Trigonal Ba3Ga3Si2VO14 from first principles

This crystal was modelled from Ba3Ga3Si2NbO14 (P321) by replacing Nb by V.

We optimised the atoms and lattice with plane-wave PBEsol in Quantum ESPRESSO, keeping the symmetry. We then ran LAK (VASP) on the result. For comparison we relaxed it with the machine-learned potential SevenNet-0 and LDA (VASP).

Computing times, on virtual CPUs of a shared server
Method | k-points | One run
PBEsol (Quantum ESPRESSO) | 3×3×4 | 3.9 min on 8 CPUs
LDA (VASP) | 3×3×4 | not given
LAK (VASP) | 3×3×4 | not given
SevenNet-0 | n/a | 1.4 s on 1 CPU
One run is the wall time to compute the 23-atom cell from scratch, at fixed geometry with those k-points, plus any analysis of its bands, orbitals and charges, which differs between methods.

data_Ba3Ga3Si2VO14
_symmetry_space_group_name_H-M 'P321'
_symmetry_Int_Tables_number 150
_cell_length_a 8.442
_cell_length_b 8.442
_cell_length_c 5.093
_cell_angle_alpha 90
_cell_angle_beta 90
_cell_angle_gamma 120
loop_
_atom_site_label
_atom_site_fract_x
_atom_site_fract_y
_atom_site_fract_z
O1 0.2072 0.0977 0.2179
O2 0.2927 0.4701 0.3533
O3 0.6667 0.3333 0.2048
Si1 0.3333 0.6667 0.4814
Ga1 0 0.7531 0.5
V1 0 0 0
Ba1 0 0.4262 0

Ba has 8 O at 2.62 to 2.93 Å; V has 6 O at 1.88 Å; Ga has 4 O at 1.83 to 1.88 Å.

Property | Method and value
Band gap (eV) | PBEsol gives 1.97, LAK gives 2.44, LDA gives 1.94
Formation energy (eV/atom) | PBEsol gives −2.616, LDA gives −2.901
Volume per atom (Å³) | PBEsol gives 13.67, SevenNet-0 gives 14.34, LDA gives 13.41
Bulk modulus (GPa) | SevenNet-0 gives 93

In PBEsol the gap is nearly direct; the valence edge is mainly O p; the conduction edge is mainly V d.

At 0 K, SevenNet-0 finds no imaginary vibration in a supercell of 46 atoms.